Crystal record: Sr6Y2Fe4O15 (C2)

The starting structure is that of Sr6Y2Al4O15 (C2), with Al replaced by Fe.

VASP relaxed the atoms and the lattice in PBE+U, with PBE PAW potentials (O, Fe_pv, Sr_sv, Y_sv), a 520 eV cutoff, Gaussian smearing of 0.05 eV, U = 5.3 eV on Fe d and 4×4×3 k-points along the computed cell's own vectors. r2SCAN was run once at that geometry, with no U, from the same starting spins. The spins are collinear and spin–orbit coupling is left out, so no moment has an orbital part. An atom's moment is the part within a sphere round it, so the atoms' moments needn't add up to the cell's. In a test, such moments on V to Ni lay typically 0.2 to 0.4 μB from measured ordered moments. In a test, a search of spin orders like the one below ended with antiparallel spins for three in four known antiferromagnets, and with parallel ones for seven in eight ferromagnets.

Computing times, on virtual CPUs of a shared server
Method | k-points | Work | Runs | Total CPU time
PBE+U (VASP) | 4×4×3 | 1 cell of 27 atoms, relaxed | 6 | 7.8 h
r2SCAN (VASP) | 4×4×3 | 1 cell of 27 atoms, fixed geometry | 1 | 3.6 h
A total includes any relaxation, mostly from another method's geometry, and further runs for band edges, spin states, other properties or references, whose cells and meshes can differ.

The PBE+U formation energy is against the pure elements, each relaxed by the same method but with no U on Fe. It includes the fitted corrections of Wang et al. (2021) that the Materials Project uses: −0.687 eV for each O and −2.256 eV for each Fe. In a test on known compounds, such values lay typically 0.05 eV per atom from measured enthalpies, and over 0.18 in one case of ten. It doesn't show whether the crystal is stable against other compounds.

Net spin moment of the 27-atom cell: PBE+U gives 0.00 μB, r2SCAN gives 0.00 μB
Formation energy: PBE+U gives −2.796 eV/atom
Volume: PBE+U gives 15.58 Å³ per atom

In PBE+U the state given has antiparallel spins that cancel, and a gap at the computed k-points. Its spins started with sizes of 5 μB on Fe. The crystal was first relaxed from a start with parallel spins, and two other patterns of signs were then tried at that geometry. The lower lay 44 meV per atom of Fe below the first state, so it was relaxed in its turn and is the one given. The first had parallel spins, with a net moment of 20.00 μB for this cell. An order that wasn't tried may lie lower. The relaxation kept the symmetry of the atoms and their starting spins. Any distortions of under 0.02 Å were then averaged out.

The crystal is monoclinic (C2). Its 27-atom cell in fractional coordinates:
a, b, c = 9.402, 9.402, 7.983 Å; α, β, γ = 90.54°, 90.54°, 36.6°
O 0.8853 0.8437 0.0388
O 0.1563 0.1147 0.9612
O 0.4546 0.0726 0.221
O 0.9274 0.5454 0.779
O 0.9197 0.5391 0.2175
O 0.4609 0.0803 0.7825
O 0.4236 0.7633 0.2732
O 0.2367 0.5764 0.7268
O 0.8829 0.1976 0.2706
O 0.8024 0.1171 0.7294
O 0.3293 0.5206 0.3132
O 0.4794 0.6707 0.6868
O 0.8057 0.857 0.4749
O 0.143 0.1943 0.5251
O 0.5114 0.4886 0
Fe 0.7896 0.8303 0.24
Fe 0.1697 0.2104 0.76
Fe 0.5494 0.4756 0.2357
Fe 0.5244 0.4506 0.7643
Sr 0.6856 0.6647 0.5032
Sr 0.3353 0.3144 0.4968
Sr 0.6178 0.6999 0.9728
Sr 0.3001 0.3822 0.0272
Sr 0.0383 0.9617 0
Sr 0.1094 0.8906 0.5
Y 0.8383 0.8472 0.7546
Y 0.1528 0.1617 0.2454

Spin moments in μB, in the same order of atoms:
PBE+U: 0.12 −0.12 0.15 −0.15 0.15 −0.15 −0.13 0.13 −0.12 0.12 −0.16 0.16 0.12 −0.12 0.00 4.18 −4.18 −4.14 4.14 0.00 0.00 0.00 0.00 0.00 0.00 0.02 −0.02
r2SCAN: 0.16 −0.16 0.19 −0.19 0.19 −0.19 −0.17 0.17 −0.16 0.16 −0.22 0.22 0.16 −0.16 0.00 3.97 −3.97 −3.90 3.90 0.00 0.00 0.00 0.00 0.00 0.00 0.02 −0.02